Relaxed structures from a DFT study of interstitial H in TiO2 (I41/amd)

They can include metastable forms and reference structures, such as a clean host or a free molecule. Learned potentials proposed many of the starting structures, and made any amorphous part.

A periodic cell (HO48Ti24, charge +1), relaxed in r2SCAN:
73
Lattice="0 0 9.58 -7.5551 7.5551 0 -9.4438 -1.8888 4.79" pbc="T T T"
H -1.3 0.935 0.986
Ti -3.777 2.848 1.195
Ti -7.515 6.477 1.213
O -5.658 2.796 1.599
O -9.437 6.571 1.606
O -7.549 2.829 3.175
O -3.774 2.828 3.188
O -11.324 6.615 3.179
O -7.542 6.56 3.189
Ti -5.643 -0.944 3.593
Ti -9.436 2.836 3.565
Ti -5.662 2.83 3.592
Ti -9.438 6.604 3.58
O -9.393 0.931 4.034
O -5.66 0.943 3.999
O -1.858 0.949 3.98
O -13.202 4.721 3.99
O -9.445 4.72 4.004
O -5.647 4.717 3.995
O -5.63 -0.946 5.571
O -13.256 2.842 5.58
O -5.703 2.826 5.583
O -9.419 2.865 5.592
O -9.451 6.625 5.574
O -9.772 -0.944 5.654
Ti -5.663 0.935 5.978
Ti -1.908 0.969 5.97
Ti -9.421 1.08 6.008
Ti -13.204 4.725 5.977
Ti -5.653 4.706 5.98
Ti -9.443 4.781 5.989
O -7.567 0.849 6.377
O -11.332 1.005 6.397
O -3.777 0.959 6.382
O -11.326 4.721 6.39
O -15.117 4.815 6.375
O -7.55 4.75 6.397
O -1.89 0.945 7.962
O -9.436 0.985 7.978
O -5.668 0.954 7.966
O -13.222 4.704 7.959
O -5.661 4.717 7.966
O -9.439 4.752 7.977
Ti -7.551 0.936 8.376
Ti -11.336 0.959 8.379
Ti -3.778 0.95 8.375
Ti -15.1 4.721 8.385
Ti -11.334 4.725 8.379
Ti -7.546 4.719 8.356
O -7.55 -0.951 8.794
O -11.326 2.842 8.793
O -7.542 2.83 8.781
O -3.784 2.833 8.791
O -11.354 6.615 8.786
O -7.503 6.628 8.824
O -11.331 0.948 10.367
O -7.57 0.93 10.363
O -3.667 0.948 10.367
O -15.098 4.719 10.368
O -11.338 4.724 10.371
O -7.537 4.689 10.376
Ti -7.517 -0.971 10.77
Ti -11.332 2.843 10.775
Ti -7.54 2.776 10.773
Ti -11.32 6.607 10.768
O -9.438 -0.943 11.189
O -5.655 -0.913 11.175
O -13.217 2.827 11.179
O -9.437 2.833 11.185
O -7.544 -0.955 12.772
O -11.324 2.809 12.767
Ti -9.427 -0.943 13.095
Ti -13.219 2.832 13.168

A periodic cell (HO48Ti24, charge -1), relaxed in r2SCAN:
73
Lattice="0 0 9.58 -7.5551 7.5551 0 -9.4438 -1.8888 4.79" pbc="T T T"
Ti -3.717 2.841 1.208
Ti -7.615 6.61 1.216
O -5.665 2.822 1.607
O -9.486 6.445 1.643
O -7.582 2.78 3.192
O -3.767 2.813 3.187
O -11.338 6.629 3.204
O -7.565 6.612 3.204
Ti -5.633 -0.938 3.601
Ti -9.488 2.837 3.572
Ti -5.661 2.82 3.565
Ti -9.45 6.615 3.621
O -9.804 1.023 3.91
O -5.676 0.943 4.007
O -1.871 0.943 3.997
O -13.244 4.736 4.012
O -9.455 4.734 4.025
O -5.686 4.715 3.975
H -8.228 0.015 4.794
O -5.646 -0.926 5.595
O -13.27 2.845 5.579
O -9.383 2.822 5.564
O -5.653 2.837 5.566
O -9.429 6.614 5.6
O -9.817 -1.017 5.667
Ti -9.314 0.892 5.875
Ti -5.594 0.967 6.015
Ti -1.82 0.951 6.027
Ti -13.241 4.73 5.987
Ti -9.436 4.7 5.984
Ti -5.672 4.714 5.971
O -11.324 1.029 6.393
O -7.494 1.038 6.443
O -3.742 0.984 6.4
O -11.331 4.706 6.382
O -7.551 4.729 6.403
O -15.135 4.799 6.385
O -9.408 0.878 7.934
O -5.627 0.943 7.991
O -1.868 0.867 7.974
O -13.228 4.692 7.961
O -9.437 4.738 7.986
O -5.663 4.71 7.965
Ti -11.274 0.929 8.341
Ti -3.706 0.947 8.399
Ti -7.532 0.959 8.387
Ti -15.118 4.724 8.37
Ti -11.326 4.707 8.367
Ti -7.543 4.744 8.398
O -7.52 -0.948 8.777
O -11.298 2.825 8.766
O -7.557 2.837 8.793
O -3.712 2.845 8.789
O -11.335 6.603 8.791
O -7.493 6.619 8.819
O -11.403 4.71 10.337
O -11.306 0.946 10.366
O -7.549 0.943 10.374
O -3.72 0.94 10.381
O -15.108 4.713 10.353
O -7.54 4.707 10.378
Ti -7.556 -0.946 10.757
Ti -11.349 2.822 10.755
Ti -7.557 2.833 10.785
Ti -11.341 6.594 10.763
O -9.408 -0.902 11.215
O -5.651 -0.924 11.18
O -13.238 2.8 11.165
O -9.458 2.854 11.167
O -7.512 -1.018 12.716
O -11.378 2.986 12.723
Ti -13.224 2.839 13.17
Ti -9.323 -0.877 13.304

A periodic cell (HO48Ti24, atomic moments summing to 0.7 μB), relaxed in r2SCAN:
73
Lattice="0 0 9.58 -7.5551 7.5551 0 -9.4438 -1.8888 4.79" pbc="T T T"
Ti -3.76 2.841 1.202
Ti -7.577 6.601 1.208
O -5.668 2.828 1.608
O -9.464 6.539 1.618
O -7.569 2.797 3.188
O -3.775 2.822 3.19
O -11.332 6.619 3.193
O -7.558 6.601 3.191
Ti -5.629 -0.945 3.596
Ti -9.461 2.845 3.577
Ti -5.667 2.825 3.583
Ti -9.439 6.614 3.602
O -5.658 0.945 4.006
O -1.87 0.945 3.995
O -9.629 0.981 3.955
O -13.236 4.728 3.999
O -9.451 4.728 4.011
O -5.676 4.718 3.989
H -8.012 0.013 4.796
O -9.632 -0.976 5.625
O -5.643 -0.937 5.582
O -13.256 2.84 5.577
O -9.409 2.832 5.579
O -5.676 2.835 5.579
O -9.445 6.615 5.586
Ti -1.855 0.947 5.998
Ti -9.418 0.951 5.961
Ti -5.612 0.959 5.998
Ti -13.231 4.725 5.984
Ti -9.445 4.723 5.988
Ti -5.671 4.718 5.982
O -7.536 0.948 6.397
O -11.334 1 6.399
O -3.758 0.97 6.395
O -11.334 4.711 6.389
O -7.558 4.734 6.399
O -15.122 4.773 6.389
O -9.43 0.932 7.954
O -1.883 0.896 7.97
O -5.654 0.951 7.977
O -13.226 4.703 7.967
O -9.444 4.734 7.981
O -5.667 4.71 7.969
Ti -11.318 0.942 8.37
Ti -7.543 0.949 8.39
Ti -3.748 0.949 8.397
Ti -15.108 4.717 8.377
Ti -11.331 4.715 8.375
Ti -7.551 4.723 8.383
O -7.541 -0.947 8.788
O -11.318 2.831 8.781
O -7.556 2.833 8.786
O -3.743 2.838 8.79
O -11.343 6.608 8.791
O -7.518 6.613 8.799
O -11.316 0.944 10.37
O -7.563 0.944 10.366
O -3.754 0.945 10.375
O -15.108 4.719 10.365
O -11.371 4.718 10.358
O -7.548 4.712 10.372
Ti -7.549 -0.948 10.761
Ti -11.345 2.83 10.77
Ti -7.558 2.833 10.781
Ti -11.334 6.601 10.765
O -9.426 -0.942 11.205
O -5.666 -0.937 11.187
O -13.232 2.815 11.173
O -9.451 2.853 11.178
O -11.356 2.9 12.746
O -7.544 -0.944 12.764
Ti -9.414 -0.939 13.213
Ti -13.225 2.836 13.168

A periodic cell (HO96Ti48, charge +1), relaxed in r2SCAN:
145
Lattice="0 -7.5551 9.58 0 7.5551 9.58 -11.3326 -7.5551 0" pbc="T T T"
O -3.783 -2.835 0.792
Ti -7.545 -4.728 1.193
O -5.667 -4.719 1.6
O -1.891 -0.991 1.615
O -11.328 -8.545 3.197
O -7.562 -4.71 3.177
O -3.781 -4.727 3.183
O -3.78 -0.941 3.192
Ti -9.441 -8.49 3.606
Ti -9.441 -4.721 3.603
Ti -5.669 -4.719 3.591
Ti -1.898 -0.958 3.6
O -9.451 -6.607 4.004
O -5.679 -6.61 3.997
O -5.666 -2.833 3.999
O -1.899 -2.844 4.005
O -1.868 0.942 3.984
O -9.439 -8.495 5.58
O -9.439 -4.719 5.58
O -5.667 -4.721 5.578
O -1.89 -4.727 5.584
O -5.665 -0.944 5.58
O -1.89 -0.949 5.583
O -1.891 2.833 5.582
Ti -9.433 -10.385 5.984
Ti -9.438 -6.605 5.99
Ti -5.676 -6.609 5.983
Ti -9.433 -2.828 5.984
Ti -5.665 -2.832 5.987
Ti -1.895 -2.84 5.988
Ti -5.653 0.944 5.982
Ti -1.887 0.94 5.976
O -11.331 -10.391 6.396
O -11.33 -6.609 6.388
O -7.554 -6.61 6.396
O -3.784 -6.61 6.396
O -11.33 -2.828 6.397
O -7.553 -2.832 6.395
O -3.776 -2.833 6.399
O -3.772 0.945 6.388
O -9.44 -10.387 7.971
O -9.443 -6.61 7.974
O -5.669 -6.61 7.979
O -1.891 -6.611 7.976
O -1.884 -2.861 7.98
O -9.44 -2.831 7.971
O -5.666 -2.831 7.977
O -5.656 0.945 7.972
O -1.884 0.945 7.965
O -1.884 4.751 7.981
Ti -11.326 -10.386 8.357
Ti -7.549 -10.39 8.385
Ti -7.555 -6.613 8.388
Ti -3.789 -6.607 8.384
Ti -11.326 -2.832 8.357
Ti -7.549 -2.835 8.385
Ti -3.781 -2.83 8.384
Ti -7.533 0.943 8.382
Ti -3.769 0.948 8.38
Ti 0 0.946 8.361
O -11.287 -12.296 8.831
O -7.552 -8.503 8.791
O -3.799 -8.494 8.796
O -7.553 -4.722 8.791
O -3.796 -4.722 8.795
O -11.286 -0.922 8.832
O -7.55 -0.946 8.787
O -3.767 -0.943 8.785
O 0 -0.947 8.784
O -3.767 2.836 8.786
O 0 2.838 8.784
O -11.319 -10.358 10.378
O -7.579 -10.393 10.376
O -7.561 -6.612 10.37
O -3.681 -6.609 10.379
O -11.321 -2.86 10.378
O -7.577 -2.831 10.377
O -3.784 -2.826 10.371
O -7.524 0.943 10.365
O -3.777 0.947 10.366
O -0.008 0.946 10.362
O -0.331 -6.609 10.457
H -1.303 -6.616 10.576
Ti -11.311 -12.146 10.81
Ti -7.557 -8.5 10.776
Ti -3.784 -8.508 10.781
Ti -7.557 -4.726 10.776
Ti -3.785 -4.707 10.779
Ti -11.305 -1.071 10.809
Ti -7.543 -0.943 10.773
Ti -3.778 -0.937 10.774
Ti -0.002 -0.908 10.783
Ti -3.779 2.833 10.774
Ti -0.001 2.8 10.783
O -9.459 -12.361 11.171
O -9.448 -8.483 11.185
O -5.667 -8.487 11.18
O -9.448 -4.735 11.186
O -5.666 -4.734 11.18
O -1.891 -4.669 11.194
O -9.458 -0.858 11.169
O -5.667 -0.945 11.181
O -1.889 -0.942 11.185
O -1.888 2.831 11.185
O -11.329 -12.229 12.777
O -7.556 -8.501 12.763
O -7.555 -4.72 12.764
O -3.78 -4.726 12.771
O -7.562 -0.953 12.757
O -3.781 -0.939 12.763
O -0.002 -0.937 12.765
O -0.001 2.826 12.765
Ti -9.442 -8.495 13.172
Ti -5.67 -8.498 13.174
Ti -9.442 -4.717 13.173
Ti -5.671 -4.721 13.175
Ti -1.9 -4.713 13.181
Ti -5.668 -0.944 13.171
Ti -1.895 -0.945 13.173
Ti -1.895 2.828 13.172
O -9.436 -10.382 13.576
O -9.437 -6.607 13.585
O -5.67 -6.61 13.579
O -9.435 -2.832 13.577
O -5.666 -2.832 13.579
O -1.9 -2.826 13.586
O -1.895 0.942 13.583
O -9.443 -8.496 15.162
O -9.443 -4.718 15.163
O -5.665 -4.721 15.159
O -5.667 -0.944 15.158
O -1.889 -0.943 15.164
Ti -9.412 -6.606 15.559
Ti -5.665 -2.833 15.567
Ti -1.895 -2.832 15.57
Ti -1.916 0.941 15.564
O -11.33 -6.609 15.976
O -7.547 -6.609 15.974
O -7.553 -2.832 15.975
O -3.776 -2.832 15.979
O -9.436 -6.61 17.564
O -5.666 -2.836 17.557
Ti -11.32 -6.608 17.885
Ti -3.781 -2.829 17.965
O -7.551 -4.723 18.367

A periodic cell (HO48Ti24, charge +1), relaxed in HSE06:
73
Lattice="0 0 9.58 -7.5551 7.5551 0 -9.4438 -1.8888 4.79" pbc="T T T"
H -1.267 0.938 0.988
Ti -3.777 2.847 1.195
Ti -7.515 6.464 1.218
O -5.659 2.802 1.609
O -9.438 6.574 1.618
O -7.548 2.826 3.163
O -3.774 2.827 3.175
O -11.326 6.612 3.169
O -7.543 6.557 3.18
Ti -5.645 -0.944 3.593
Ti -9.436 2.836 3.561
Ti -5.661 2.83 3.591
Ti -9.44 6.604 3.58
O -9.397 0.927 4.047
O -5.658 0.943 4.009
O -1.861 0.947 3.994
O -13.201 4.72 4.001
O -9.444 4.719 4.014
O -5.645 4.716 4.008
O -5.644 -0.945 5.56
O -13.25 2.841 5.568
O -5.695 2.829 5.571
O -9.425 2.866 5.58
O -9.454 6.625 5.564
O -9.749 -0.942 5.652
Ti -5.662 0.936 5.977
Ti -1.914 0.97 5.971
Ti -9.42 1.096 6.012
Ti -13.205 4.725 5.977
Ti -5.652 4.706 5.98
Ti -9.445 4.785 5.991
O -7.569 0.88 6.387
O -11.332 1.002 6.408
O -3.779 0.958 6.394
O -11.328 4.726 6.402
O -7.552 4.75 6.408
O -15.121 4.79 6.387
O -13.223 4.705 7.947
O -1.889 0.943 7.951
O -9.436 0.985 7.968
O -5.668 0.95 7.953
O -9.438 4.747 7.966
O -5.66 4.716 7.955
Ti -7.553 0.938 8.375
Ti -3.779 0.95 8.377
Ti -11.337 0.957 8.379
Ti -15.102 4.721 8.385
Ti -11.335 4.724 8.379
Ti -7.545 4.718 8.352
O -7.549 -0.95 8.802
O -11.325 2.84 8.803
O -7.541 2.833 8.791
O -3.782 2.833 8.802
O -11.35 6.613 8.798
O -7.506 6.629 8.838
O -7.566 0.933 10.35
O -11.336 0.947 10.355
O -3.683 0.946 10.357
O -15.1 4.722 10.356
O -11.338 4.723 10.359
O -7.539 4.691 10.366
Ti -7.514 -0.97 10.767
Ti -11.333 2.842 10.774
Ti -7.54 2.774 10.773
Ti -11.32 6.604 10.768
O -9.439 -0.941 11.202
O -5.657 -0.92 11.185
O -13.217 2.832 11.192
O -9.438 2.832 11.196
O -7.546 -0.957 12.755
O -11.323 2.811 12.755
Ti -9.428 -0.944 13.085
Ti -13.219 2.833 13.169

A periodic cell (HO48Ti24, net moment 1 μB), relaxed in HSE06:
73
Lattice="0 0 9.58 -7.5551 7.5551 0 -9.4438 -1.8888 4.79" pbc="T T T"
H -1.279 0.939 0.983
Ti -3.782 2.851 1.194
Ti -7.521 6.466 1.218
O -5.658 2.797 1.609
O -9.436 6.574 1.618
O -7.545 2.827 3.164
O -3.778 2.833 3.177
O -11.322 6.613 3.168
O -7.548 6.563 3.18
Ti -5.643 -0.947 3.594
Ti -9.434 2.836 3.564
Ti -5.654 2.827 3.594
Ti -9.436 6.603 3.586
O -9.393 0.927 4.044
O -5.66 0.941 4.007
O -1.87 0.945 3.986
O -13.2 4.721 3.998
O -9.446 4.717 4.01
O -5.656 4.713 4.003
O -5.641 -0.95 5.56
O -13.255 2.843 5.57
O -5.688 2.824 5.572
O -9.421 2.861 5.582
O -9.445 6.618 5.565
O -9.759 -0.94 5.651
Ti -5.663 0.944 5.981
Ti -1.917 0.969 5.971
Ti -9.422 1.094 6.012
Ti -13.204 4.734 5.978
Ti -5.658 4.714 5.982
Ti -9.445 4.783 5.993
O -7.579 0.872 6.386
O -11.34 1.003 6.409
O -3.781 0.952 6.394
O -11.335 4.722 6.402
O -7.552 4.744 6.408
O -15.13 4.8 6.386
O -13.231 4.713 7.948
O -1.883 0.945 7.952
O -9.445 0.985 7.966
O -5.673 0.954 7.956
O -5.655 4.722 7.957
O -9.44 4.757 7.968
Ti -7.545 0.934 8.377
Ti -3.776 0.945 8.372
Ti -11.328 0.958 8.386
Ti -15.094 4.72 8.391
Ti -11.327 4.723 8.381
Ti -7.542 4.713 8.351
O -7.562 -0.952 8.799
O -11.333 2.841 8.8
O -7.553 2.834 8.789
O -3.783 2.838 8.802
O -11.357 6.617 8.797
O -7.505 6.634 8.839
O -11.322 0.947 10.357
O -7.555 0.936 10.354
O -3.667 0.951 10.361
O -15.084 4.721 10.358
O -11.329 4.726 10.362
O -7.531 4.694 10.369
Ti -7.525 -0.964 10.764
Ti -11.343 2.84 10.772
Ti -7.548 2.778 10.77
Ti -11.33 6.604 10.765
O -9.429 -0.956 11.198
O -5.648 -0.924 11.184
O -13.209 2.82 11.191
O -9.429 2.824 11.198
O -7.538 -0.953 12.756
O -11.315 2.81 12.757
Ti -9.432 -0.948 13.081
Ti -13.219 2.827 13.166

A periodic cell (HO48Ti24, charge -1), relaxed in HSE06:
73
Lattice="0 0 9.58 -7.5551 7.5551 0 -9.4438 -1.8888 4.79" pbc="T T T"
Ti -3.72 2.842 1.212
Ti -7.616 6.613 1.21
O -5.672 2.83 1.623
O -9.488 6.467 1.65
O -7.58 2.784 3.178
O -3.772 2.811 3.176
O -11.338 6.628 3.192
O -7.566 6.607 3.188
Ti -5.629 -0.935 3.602
Ti -9.486 2.834 3.576
Ti -5.661 2.822 3.566
Ti -9.452 6.616 3.621
O -9.778 1.024 3.922
O -5.669 0.944 4.015
O -1.869 0.94 4.008
O -13.234 4.736 4.024
O -9.46 4.734 4.036
O -5.683 4.714 3.99
H -8.219 0.001 4.802
O -9.791 -1.019 5.649
O -5.646 -0.928 5.584
O -13.264 2.847 5.567
O -9.38 2.827 5.556
O -5.654 2.838 5.559
O -9.428 6.619 5.588
Ti -9.313 0.892 5.874
Ti -5.597 0.965 6.012
Ti -1.823 0.953 6.029
Ti -13.24 4.73 5.989
Ti -9.434 4.702 5.982
Ti -5.67 4.714 5.972
O -11.338 1.017 6.407
O -3.75 0.984 6.407
O -11.33 4.71 6.397
O -7.55 4.731 6.413
O -15.134 4.789 6.399
O -7.498 1.025 6.45
O -9.411 0.882 7.925
O -5.628 0.938 7.976
O -1.876 0.881 7.96
O -13.226 4.694 7.952
O -9.435 4.732 7.973
O -5.663 4.711 7.956
Ti -11.275 0.925 8.338
Ti -3.708 0.948 8.395
Ti -7.536 0.958 8.384
Ti -15.12 4.724 8.37
Ti -11.324 4.708 8.37
Ti -7.542 4.742 8.397
O -7.526 -0.951 8.791
O -11.3 2.823 8.777
O -7.552 2.834 8.804
O -3.719 2.847 8.802
O -11.326 6.602 8.801
O -7.488 6.611 8.827
O -15.113 4.717 10.343
O -11.394 4.709 10.328
O -11.312 0.948 10.355
O -7.552 0.945 10.363
O -3.73 0.944 10.365
O -7.556 4.707 10.364
Ti -7.559 -0.945 10.763
Ti -11.35 2.82 10.755
Ti -7.559 2.832 10.786
Ti -11.344 6.595 10.76
O -9.411 -0.898 11.222
O -5.649 -0.925 11.192
O -13.24 2.807 11.177
O -9.461 2.851 11.182
O -7.509 -1.005 12.711
O -11.376 2.965 12.716
Ti -13.225 2.84 13.17
Ti -9.321 -0.879 13.301

A periodic cell (HO48Ti24, net moment 1 μB), relaxed in HSE06:
73
Lattice="0 0 9.58 -7.5551 7.5551 0 -9.4438 -1.8888 4.79" pbc="T T T"
Ti -3.763 2.844 1.204
Ti -7.578 6.607 1.204
O -5.673 2.833 1.619
O -9.465 6.553 1.625
O -7.565 2.799 3.175
O -3.774 2.82 3.177
O -11.332 6.617 3.179
O -7.559 6.6 3.176
Ti -5.627 -0.947 3.597
Ti -9.458 2.841 3.58
Ti -5.664 2.825 3.582
Ti -9.44 6.611 3.599
O -5.661 0.944 4.016
O -1.872 0.94 4.006
O -9.605 0.973 3.97
O -13.229 4.725 4.013
O -9.449 4.725 4.022
O -5.673 4.715 4
H -7.987 0.013 4.799
O -9.613 -0.967 5.603
O -5.652 -0.936 5.573
O -13.253 2.843 5.567
O -9.413 2.832 5.569
O -5.674 2.836 5.566
O -9.447 6.617 5.572
Ti -9.422 0.955 5.971
Ti -5.621 0.958 5.999
Ti -1.864 0.95 5.996
Ti -13.231 4.728 5.987
Ti -9.445 4.724 5.987
Ti -5.671 4.72 5.98
O -11.34 0.996 6.414
O -7.542 0.963 6.418
O -3.769 0.97 6.405
O -11.334 4.714 6.403
O -7.558 4.733 6.409
O -15.124 4.768 6.401
O -9.431 0.93 7.949
O -5.651 0.947 7.967
O -1.883 0.899 7.956
O -13.224 4.703 7.957
O -9.441 4.729 7.969
O -5.665 4.71 7.957
Ti -11.319 0.939 8.374
Ti -7.543 0.949 8.391
Ti -3.747 0.946 8.394
Ti -15.108 4.714 8.377
Ti -11.329 4.713 8.379
Ti -7.549 4.721 8.383
O -7.543 -0.949 8.8
O -11.32 2.828 8.795
O -7.553 2.832 8.798
O -3.743 2.835 8.803
O -11.336 6.606 8.801
O -7.517 6.609 8.808
O -11.366 4.719 10.348
O -11.324 0.948 10.361
O -7.563 0.947 10.356
O -3.758 0.949 10.361
O -15.112 4.722 10.352
O -7.555 4.718 10.361
Ti -7.552 -0.947 10.762
Ti -11.347 2.832 10.772
Ti -7.561 2.837 10.779
Ti -11.337 6.602 10.763
O -9.435 -0.937 11.205
O -5.667 -0.935 11.198
O -13.234 2.819 11.186
O -9.454 2.85 11.193
O -7.541 -0.956 12.746
O -11.351 2.887 12.739
Ti -9.415 -0.946 13.199
Ti -13.223 2.834 13.169

A periodic cell (HO48Ti24, charge +1), relaxed in DD-RSH-CAM:
73
Lattice="0 0 9.58 -7.5551 7.5551 0 -9.4438 -1.8888 4.79" pbc="T T T"
H -1.233 0.938 0.986
Ti -3.777 2.847 1.194
Ti -7.518 6.46 1.219
O -5.659 2.808 1.618
O -9.437 6.582 1.626
O -7.548 2.826 3.154
O -3.775 2.83 3.164
O -11.329 6.61 3.16
O -7.545 6.557 3.17
Ti -5.648 -0.944 3.593
Ti -9.437 2.839 3.56
Ti -5.66 2.831 3.591
Ti -9.443 6.605 3.581
O -5.657 0.944 4.019
O -1.868 0.947 4.006
O -13.204 4.721 4.012
O -9.444 4.721 4.021
O -5.648 4.717 4.018
O -9.401 0.927 4.056
O -9.728 -0.943 5.648
O -5.654 -0.945 5.551
O -13.238 2.84 5.558
O -5.684 2.829 5.56
O -9.432 2.865 5.568
O -9.452 6.624 5.555
Ti -5.662 0.938 5.977
Ti -1.916 0.968 5.972
Ti -9.422 1.099 6.013
Ti -13.206 4.724 5.978
Ti -5.651 4.708 5.98
Ti -9.445 4.782 5.991
O -7.569 0.904 6.397
O -11.33 0.99 6.417
O -3.779 0.953 6.405
O -11.328 4.73 6.412
O -7.552 4.745 6.416
O -15.122 4.765 6.397
O -5.669 0.948 7.944
O -1.889 0.944 7.943
O -13.224 4.71 7.939
O -5.661 4.716 7.945
O -9.437 0.988 7.959
O -9.438 4.744 7.955
Ti -7.553 0.94 8.375
Ti -3.779 0.949 8.379
Ti -11.339 0.956 8.38
Ti -15.103 4.72 8.385
Ti -11.335 4.724 8.379
Ti -7.545 4.716 8.351
O -7.551 -0.948 8.809
O -11.328 2.84 8.812
O -7.542 2.834 8.801
O -3.783 2.833 8.811
O -11.348 6.613 8.808
O -7.511 6.629 8.847
O -11.339 0.946 10.345
O -7.558 0.934 10.34
O -3.693 0.945 10.348
O -15.1 4.723 10.345
O -11.333 4.723 10.349
O -7.543 4.691 10.355
Ti -7.515 -0.968 10.766
Ti -11.334 2.841 10.775
Ti -7.54 2.776 10.774
Ti -11.322 6.603 10.769
O -9.44 -0.941 11.212
O -5.657 -0.928 11.194
O -13.216 2.834 11.202
O -9.437 2.827 11.204
O -7.549 -0.955 12.743
O -11.324 2.816 12.744
Ti -9.43 -0.944 13.086
Ti -13.219 2.833 13.169

A periodic cell (HO48Ti24, net moment 1 μB), relaxed in DD-RSH-CAM:
73
Lattice="0 0 9.58 -7.5551 7.5551 0 -9.4438 -1.8888 4.79" pbc="T T T"
Ti -3.769 2.84 1.198
Ti -7.576 6.61 1.204
O -5.673 2.841 1.626
O -9.46 6.592 1.636
O -7.568 2.815 3.167
O -3.781 2.821 3.162
O -11.34 6.606 3.171
O -7.563 6.601 3.167
Ti -5.642 -0.949 3.588
Ti -9.465 2.833 3.581
Ti -5.669 2.828 3.581
Ti -9.446 6.611 3.599
O -5.667 0.942 4.019
O -1.886 0.943 4.019
O -9.545 0.961 3.989
O -13.216 4.727 4.026
O -9.452 4.722 4.027
O -5.67 4.718 4.012
H -7.816 0.015 4.795
O -9.55 -0.959 5.586
O -5.672 -0.936 5.564
O -13.24 2.839 5.558
O -9.444 2.826 5.559
O -5.661 2.834 5.555
O -9.448 6.612 5.562
Ti -1.872 0.947 5.992
Ti -9.426 0.953 5.985
Ti -5.629 0.958 6.002
Ti -13.228 4.727 5.991
Ti -9.445 4.72 5.986
Ti -5.67 4.719 5.98
O -11.336 0.972 6.418
O -3.773 0.958 6.416
O -15.122 4.742 6.412
O -11.334 4.725 6.416
O -7.559 4.725 6.416
O -7.541 1.023 6.466
O -9.447 0.93 7.948
O -1.888 0.919 7.949
O -5.654 0.933 7.965
O -13.226 4.716 7.951
O -9.447 4.716 7.955
O -5.671 4.719 7.951
Ti -11.33 0.941 8.374
Ti -3.764 0.948 8.394
Ti -7.55 0.954 8.396
Ti -15.113 4.717 8.376
Ti -11.332 4.716 8.379
Ti -7.557 4.723 8.383
O -7.55 -0.945 8.802
O -11.334 2.831 8.806
O -7.548 2.839 8.817
O -3.765 2.839 8.81
O -11.327 6.609 8.813
O -7.547 6.615 8.813
O -11.34 0.944 10.348
O -3.775 0.948 10.349
O -15.117 4.717 10.337
O -11.347 4.718 10.343
O -7.56 0.945 10.358
O -7.572 4.722 10.35
Ti -7.551 -0.952 10.76
Ti -11.345 2.83 10.773
Ti -7.56 2.838 10.783
Ti -11.334 6.604 10.766
O -9.444 -0.931 11.209
O -5.657 -0.933 11.197
O -13.232 2.839 11.199
O -9.454 2.84 11.203
O -7.55 -1.013 12.697
O -11.352 2.855 12.733
Ti -9.43 -0.946 13.182
Ti -13.228 2.838 13.172

A periodic cell (HO48Ti24, charge -1), relaxed in DD-RSH-CAM:
73
Lattice="0 0 9.58 -7.5551 7.5551 0 -9.4438 -1.8888 4.79" pbc="T T T"
Ti -3.725 2.842 1.211
Ti -7.616 6.61 1.21
O -5.676 2.834 1.634
O -9.486 6.488 1.658
O -7.581 2.793 3.168
O -3.776 2.814 3.165
O -11.339 6.628 3.183
O -7.567 6.604 3.179
Ti -5.632 -0.935 3.598
Ti -9.489 2.836 3.577
Ti -5.663 2.822 3.57
Ti -9.453 6.618 3.62
O -9.761 1.028 3.931
O -5.666 0.945 4.023
O -1.868 0.941 4.017
O -13.228 4.735 4.032
O -9.465 4.736 4.044
O -5.68 4.715 4.003
H -8.209 0.002 4.801
O -9.378 2.829 5.545
O -9.773 -1.025 5.639
O -5.646 -0.93 5.572
O -13.253 2.847 5.557
O -5.653 2.838 5.553
O -9.426 6.62 5.578
Ti -9.314 0.889 5.874
Ti -5.604 0.963 6.012
Ti -1.827 0.955 6.028
Ti -13.237 4.731 5.988
Ti -9.431 4.704 5.982
Ti -5.669 4.714 5.974
O -11.343 1.001 6.416
O -3.756 0.978 6.414
O -11.327 4.711 6.408
O -7.549 4.729 6.422
O -15.131 4.775 6.409
O -7.497 1.021 6.464
O -9.414 0.892 7.916
O -13.224 4.7 7.943
O -5.662 4.714 7.948
O -5.629 0.936 7.966
O -1.881 0.898 7.95
O -9.434 4.729 7.963
Ti -11.279 0.925 8.338
Ti -3.713 0.948 8.392
Ti -7.539 0.956 8.384
Ti -15.12 4.724 8.371
Ti -11.322 4.708 8.371
Ti -7.541 4.74 8.397
O -7.533 -0.952 8.8
O -11.305 2.824 8.786
O -7.549 2.833 8.814
O -3.729 2.846 8.811
O -11.32 6.603 8.812
O -7.487 6.608 8.836
O -11.314 0.949 10.345
O -15.114 4.716 10.335
O -11.38 4.71 10.322
O -7.552 0.944 10.355
O -3.739 0.945 10.354
O -7.566 4.705 10.355
Ti -7.561 -0.945 10.764
Ti -11.349 2.82 10.755
Ti -7.562 2.83 10.786
Ti -11.344 6.597 10.762
O -9.414 -0.902 11.23
O -5.647 -0.931 11.197
O -13.239 2.812 11.186
O -9.462 2.847 11.192
O -7.506 -1.002 12.699
O -11.376 2.946 12.708
Ti -13.225 2.84 13.17
Ti -9.321 -0.877 13.299
